Relaxed structures: ScPt3Ga3

One point defect at a time was put into ScPt3Ga3: Sc vacancy; Pt interstitial. The perfect cell has 28 atoms. Its lattice was held, and the atoms relaxed.

A neutral Sc vacancy in ScPt3Ga3 (R-3), 28-atom cell, relaxed in r2SCAN:
{"group": "R3", "cell": {"a": 6.753, "c": 35.193}, "sites": [["Ga", "9b", 0.0009, 0.5985, 0.1933], ["Ga", "9b", 0.0233, 0.4104, 0.8115], ["Ga", "9b", 0.0453, 0.4277, 0.3064], ["Ga", "9b", 0.0796, 0.7287, 0.0219], ["Pt", "9b", 0.0087, 0.2529, 0.7152], ["Pt", "9b", 0.0814, 0.4141, 0.8838], ["Pt", "9b", 0.0871, 0.677, 0.4512], ["Pt", "9b", 0.0947, 0.688, 0.9501], ["Sc", "3a", 0, 0, 0.0807], ["Sc", "3a", 0, 0, 0.4191], ["Sc", "3a", 0, 0, 0.9196]]}

A neutral Sc vacancy in ScPt3Ga3 (R-3), 28-atom cell, relaxed in PBEsol:
{"group": "R3", "cell": {"a": 6.716, "c": 34.963}, "sites": [["Ga", "9b", 0.0014, 0.5971, 0.8069], ["Ga", "9b", 0.0196, 0.604, 0.3114], ["Ga", "9b", 0.0799, 0.3591, 0.5219], ["Ga", "9b", 0.097, 0.3805, 0.0268], ["Pt", "9b", 0.0109, 0.7558, 0.2161], ["Pt", "9b", 0.0211, 0.7631, 0.7169], ["Pt", "9b", 0.0835, 0.4158, 0.4491], ["Pt", "9b", 0.0909, 0.415, 0.9508], ["Sc", "3a", 0, 0, 0.0802], ["Sc", "3a", 0, 0, 0.5806], ["Sc", "3a", 0, 0, 0.9195]]}

A neutral Pt interstitial in ScPt3Ga3 (R-3), 28-atom cell, relaxed in r2SCAN:
{"group": "R-3", "cell": {"a": 6.753, "c": 35.193}, "sites": [["Ga", "18f", 0.0248, 0.4121, 0.8108], ["Ga", "18f", 0.0446, 0.2777, 0.6427], ["Pt", "3a", 0, 0, 0], ["Pt", "18f", 0.0097, 0.2558, 0.2161], ["Pt", "18f", 0.0099, 0.2488, 0.7177], ["Sc", "6c", 0, 0, 0.081], ["Sc", "6c", 0, 0, 0.4219]]}

A neutral Pt interstitial in ScPt3Ga3 (R-3), 28-atom cell, relaxed in PBEsol:
{"group": "R-3", "cell": {"a": 6.716, "c": 34.963}, "sites": [["Ga", "18f", 0.0274, 0.6119, 0.8109], ["Ga", "18f", 0.0445, 0.7704, 0.6428], ["Pt", "3a", 0, 0, 0], ["Pt", "18f", 0.0106, 0.7563, 0.2166], ["Pt", "18f", 0.0121, 0.7631, 0.7179], ["Sc", "6c", 0, 0, 0.0809], ["Sc", "6c", 0, 0, 0.4223]]}
